YPd2Mg3 (P6/mmm)

YPd2Mg3 was modelled from YNi2Zn3 (P6/mmm) by replacing Zn by Mg, then replacing Ni by Pd.

How was it computed?
r2SCAN: meta-GGA DFT (our DFT code), gave the structure
HSE06: hybrid DFT (our DFT code), relaxed for itself
PBEsol: plane-wave DFT (our DFT code), relaxed for itself
MACE-MPA-0: machine-learned potential, relaxed for itself

Computing times, on virtual CPUs of a shared AMD EPYC server
Method | k-points | One run
r2SCAN (our DFT code) | 8×8×9 | 37 s on 1 CPU
r2SCAN (VASP) | 8×8×9 | not given
PBEsol (our DFT code) | 8×8×9 | 23 s on 1 CPU
r2SCAN+rVV10 (VASP) | 8×8×9 | not given
r2SCAN-L (VASP) | 8×8×9 | not given
HSE03 (our DFT code) | 7×7×7 | 44 s on 6 CPUs
HSE06 (our DFT code) | 7×7×7 | 44 s on 6 CPUs
MACE-MPA-0 | n/a | under 1 s on 1 CPU
One run is the wall time to compute the 6-atom cell from scratch, at fixed geometry with those k-points, plus any analysis of its bands, orbitals and charges, which differs between methods.

HSE06 tends to make a metal's bands too wide and its moments too large, so a GGA is often nearer to measurement. The density of states is a broadened average over interpolated bands, and can be 20% or more from the value at the Fermi level itself.

Where are the atoms?
The crystal is hexagonal (P6/mmm). Its primitive cell in fractional coordinates:
a, b, c = 5.667, 5.667, 4.307 Å; α, β, γ = 90°, 90°, 120°
Pd 0.3333 0.6667 0
Pd 0.6667 0.3333 0
Mg 0.5 0 0.5
Mg 0.5 0.5 0.5
Mg 0 0.5 0.5
Y 0 0 0

What does the calculation predict?
Property | Method and value
Formation energy (eV/atom) | r2SCAN gives −0.548, HSE06 gives −0.640, PBEsol gives −0.514, MACE-MPA-0 gives −0.533
Volume per atom (Å³) | r2SCAN gives 19.96, HSE06 gives 20.12, PBEsol gives 19.56, MACE-MPA-0 gives 20.37
Bulk modulus (GPa) | HSE06 gives 71, PBEsol gives 76, MACE-MPA-0 gives 63
Density of states at E_F (states/eV per atom) | r2SCAN gives 0.54, HSE06 gives 0.52, PBEsol gives 0.57
Shear modulus (GPa) | PBEsol gives 36, MACE-MPA-0 gives 30
Debye temperature from elasticity (K) | PBEsol gives 321, MACE-MPA-0 gives 298

It has no band gap in r2SCAN. It has none in HSE03 or HSE06 either.

What is known of its stability?
At 0 K, PBEsol finds no imaginary vibration at the zone centre.